Computed properties of AgZnTaO4 (I-4)

This crystal was modelled from AgZnVO4 (I-4) by replacing V by Ta.

Method
We optimised the atoms and lattice with plane-wave HSE06 in VASP, keeping the symmetry. We then ran RPA@r2SCAN (VASP) on the result. For comparison we relaxed it with r2SCAN (VASP).

Computing times, on virtual CPUs of a shared Intel Xeon server
Method | k-points | One run
HSE06 (VASP) | 3×3×3 | 4.9 min on 4 CPUs
r2SCAN (VASP) | 7×7×7 | 5.6 min on 2 CPUs
LAK (VASP) | 7×7×7 | 11 min on 1 CPU
MS-B86bl (VASP) | 7×7×7 | 4.2 min on 6 CPUs
r2SCAN50 (VASP) | 4×4×4 | 6.9 min on 16 CPUs
RPA@r2SCAN (VASP) | n/a | 82 min on 16 CPUs
HSE06+BSE (VASP) | 7×7×7 | 43 min on 16 CPUs
One run is the wall time to compute the 7-atom cell from scratch, at fixed geometry with those k-points, plus any analysis of its bands, orbitals and charges, which differs between methods. Semilocal runs correct the energies, forces and stresses of HSE06 (VASP) for a coarse k-mesh, and a single run's time leaves them out. The time of a method with +BSE in its name includes its semilocal bands and screening, but not the run whose gap it borrows. The RPA's time for a cell covers about twenty starts of its program, on the primitive cell and several k-meshes, which count as one run.

The RPA's numerical error is about 5 meV per atom in a crystal with a clear gap and 15 in one without, or at times three times that, so it doesn't resolve smaller differences. The HSE06 k-mesh is coarse, which can put its gap about 0.05 eV off.

Structure
The crystal is tetragonal (I-4). Its primitive cell in extended XYZ format, in Å:
7
Lattice="-2.6189 2.6189 4.3466 2.6189 -2.6189 4.3466 2.6189 2.6189 -4.3466" pbc="T T T"
O 1.391 -0.858 3.263
O 1.761 1.228 1.084
O 1.228 3.477 -1.084
O 0.858 1.391 5.43
Ta 2.619 0 2.173
Zn 0 0 4.347
Ag 0 0 0

Ta has 4 O at 1.85 Å; Zn has 4 O at 1.96 Å; Ag has 4 O at 2.40 Å.

Stability
At 0 K, the machine-learned potential CHGNet 0.3.0 finds no imaginary vibration in a supercell of 56 atoms.

Properties
Method | Band gap (eV) | Formation energy (eV/atom) | Volume per atom (Å³) | Harmonic-mean electron mass (m_e)
HSE06 | 3.55 | −1.860 | 17.03 | n/a
r2SCAN | 2.26 | −1.936 | 16.56 | 0.529
RPA@r2SCAN | n/a | −1.886 | n/a | n/a

In HSE06 the gap is indirect; the conduction edge is mainly Ag s and O s. r2SCAN50 typically makes a semiconductor's gap 2.2 eV too wide. The hybrid r2SCAN50 in the program VASP disagrees on the band gap, giving 6.82 eV. Excitons were added by the Bethe-Salpeter equation (HSE06+BSE, in VASP), on r2SCAN bands moved rigidly to the gap of HSE06. In tests, such excitons' binding energies lay 10 to 90% above those of published calculations. The ions are held still. In a polar crystal their screening weakens the real binding, at times severalfold if it is well under 1 eV. The equation's k-mesh and limited bands can put its refractive index 5% off, or 10% near the absorption edge. HSE06's gap is often 1 to 3 eV too narrow in a wide-gap crystal, and about 1 eV in a thin film, which puts the excitons too low by as much, and an index up to 15% too high. In HSE06+BSE, the lowest direct exciton's binding energy is 0.90 eV, the lowest bright exciton's energy is 3.24 eV and the mean refractive index at 589 nm is 1.92. The binding energy counts from the smallest direct gap, and that exciton is bright.